Relaxed structures: Y2IrIn

In Y2IrIn, every Ir atom was replaced by Cu, Pt or Au. Each began in the structure of Y2IrIn, and the atoms and the lattice relaxed within its symmetry.

Y2IrIn (P4/mmm), relaxed in PBEsol (our DFT code):
{"group": "P4/mmm", "cell": {"a": 3.438, "c": 7.678}, "sites": [["In", "1d", 0.5, 0.5, 0.5], ["Ir", "1c", 0.5, 0.5, 0], ["Y", "2g", 0, 0, 0.2137]]}

Y2IrIn (P4/mmm), relaxed in AM05 (VASP):
{"group": "P4/mmm", "cell": {"a": 3.437, "c": 7.682}, "sites": [["In", "1d", 0.5, 0.5, 0.5], ["Ir", "1c", 0.5, 0.5, 0], ["Y", "2g", 0, 0, 0.2134]]}

Y2IrIn (P4/mmm), relaxed in BEEF-vdW (VASP):
{"group": "P4/mmm", "cell": {"a": 3.502, "c": 7.787}, "sites": [["In", "1d", 0.5, 0.5, 0.5], ["Ir", "1c", 0.5, 0.5, 0], ["Y", "2g", 0, 0, 0.2133]]}

Y2IrIn (P4/mmm), relaxed in r2SCAN+rVV10+SOC (our DFT code):
{"group": "P4/mmm", "cell": {"a": 3.454, "c": 7.748}, "sites": [["In", "1d", 0.5, 0.5, 0.5], ["Ir", "1c", 0.5, 0.5, 0], ["Y", "2g", 0, 0, 0.214]]}

Y2CuIn (P4/mmm), relaxed in PBEsol (our DFT code):
{"group": "P4/mmm", "cell": {"a": 3.494, "c": 7.487}, "sites": [["Cu", "1c", 0.5, 0.5, 0], ["In", "1d", 0.5, 0.5, 0.5], ["Y", "2g", 0, 0, 0.2238]]}

Y2CuIn (P4/mmm), relaxed in BEEF-vdW (VASP):
{"group": "P4/mmm", "cell": {"a": 3.565, "c": 7.609}, "sites": [["Cu", "1c", 0.5, 0.5, 0], ["In", "1d", 0.5, 0.5, 0.5], ["Y", "2g", 0, 0, 0.2247]]}

Y2PtIn (P4/mmm), relaxed in PBEsol (our DFT code):
{"group": "P4/mmm", "cell": {"a": 3.526, "c": 7.419}, "sites": [["In", "1d", 0.5, 0.5, 0.5], ["Pt", "1c", 0.5, 0.5, 0], ["Y", "2g", 0, 0, 0.2223]]}

Y2PtIn (P4/mmm), relaxed in BEEF-vdW (VASP):
{"group": "P4/mmm", "cell": {"a": 3.584, "c": 7.571}, "sites": [["In", "1d", 0.5, 0.5, 0.5], ["Pt", "1c", 0.5, 0.5, 0], ["Y", "2g", 0, 0, 0.2223]]}

Y2AuIn (P4/mmm), relaxed in PBEsol (our DFT code):
{"group": "P4/mmm", "cell": {"a": 3.549, "c": 7.631}, "sites": [["Au", "1c", 0.5, 0.5, 0], ["In", "1d", 0.5, 0.5, 0.5], ["Y", "2g", 0, 0, 0.2312]]}

Y2AuIn (P4/mmm), relaxed in AM05 (VASP):
{"group": "P4/mmm", "cell": {"a": 3.551, "c": 7.636}, "sites": [["Au", "1c", 0.5, 0.5, 0], ["In", "1d", 0.5, 0.5, 0.5], ["Y", "2g", 0, 0, 0.231]]}

Y2AuIn (P4/mmm), relaxed in BEEF-vdW (VASP):
{"group": "P4/mmm", "cell": {"a": 3.622, "c": 7.75}, "sites": [["Au", "1c", 0.5, 0.5, 0], ["In", "1d", 0.5, 0.5, 0.5], ["Y", "2g", 0, 0, 0.2325]]}

Y2AuIn (P4/mmm), relaxed in r2SCAN+rVV10+SOC (our DFT code):
{"group": "P4/mmm", "cell": {"a": 3.572, "c": 7.662}, "sites": [["Au", "1c", 0.5, 0.5, 0], ["In", "1d", 0.5, 0.5, 0.5], ["Y", "2g", 0, 0, 0.2304]]}
